Trigonal PbBi2ZrO6 from first principles

This crystal was built from BaSc2ZrO6 (R32; itself made from LaAlO3 by substitution) by replacing Ba by Pb, then replacing Sc by Bi.

Method
Structure relaxed by PBEsol in the program VASP. Also run on that structure: the hybrid HSE06 (VASP) and rSCAN (VASP). Relaxed separately: the machine-learned potential MACE-MPA-0.

Computing times, on virtual CPUs of a shared server
Method | k-points | One run
PBEsol (VASP) | 6×6×6 | 5.7 min on 1 CPU
rSCAN (VASP) | 6×6×6 | 7.8 min on 1 CPU
HSE06 (VASP) | 3×3×3 | 4.4 min on 8 CPUs
MACE-MPA-0 | n/a | under 1 s on 1 CPU
One run is the wall time to compute the 10-atom cell from scratch, at fixed geometry with those k-points, plus any analysis of its bands, orbitals and charges, which differs between methods.

A machine-learned potential finds that this structure, once disturbed, distorts and gains at least 205 meV per atom. Spin-orbit coupling is left out of the properties listed below, though the crystal holds Bi and Pb.

Structure
The crystal is trigonal (R32). Its primitive cell in extended XYZ format, in Å:
10
Lattice="3.0656 1.7699 5.0048 -3.0656 1.7699 5.0048 0 -3.5398 5.0048" pbc="T T T"
O 1.864 -0.311 5.005
O -1.201 -1.459 5.005
O -0.663 1.77 5.005
O 0.973 1.684 7.507
O -1.945 0 7.507
O 0.973 -1.684 7.507
Bi 0 0 11.24
Bi 0 0 3.774
Zr 0 0 7.507
Pb 0 0 0

Zr has 3 O at 1.95 Å; Bi has 6 O at 2.26 to 2.45 Å; Pb has 3 O at 2.40 Å.

Stability
At 0 K, MACE-MPA-0 finds it unstable, with imaginary vibration at the zone centre (down to 254i cm⁻¹).

Properties
Property | Method and value
Band gap (eV) | PBEsol gives 1.02, HSE06 gives 1.82, rSCAN gives 1.28
Formation energy (eV/atom) | PBEsol gives −1.620, MACE-MPA-0 gives −1.696
Volume per atom (Å³) | PBEsol gives 16.29, MACE-MPA-0 gives 16.75
Harmonic-mean electron mass (m_e) | PBEsol gives 3.023
Harmonic-mean hole mass (m_e) | PBEsol gives 0.62

In PBEsol the gap is direct; the valence edge is mainly O p and Bi s; the conduction edge is mainly Zr d and O p.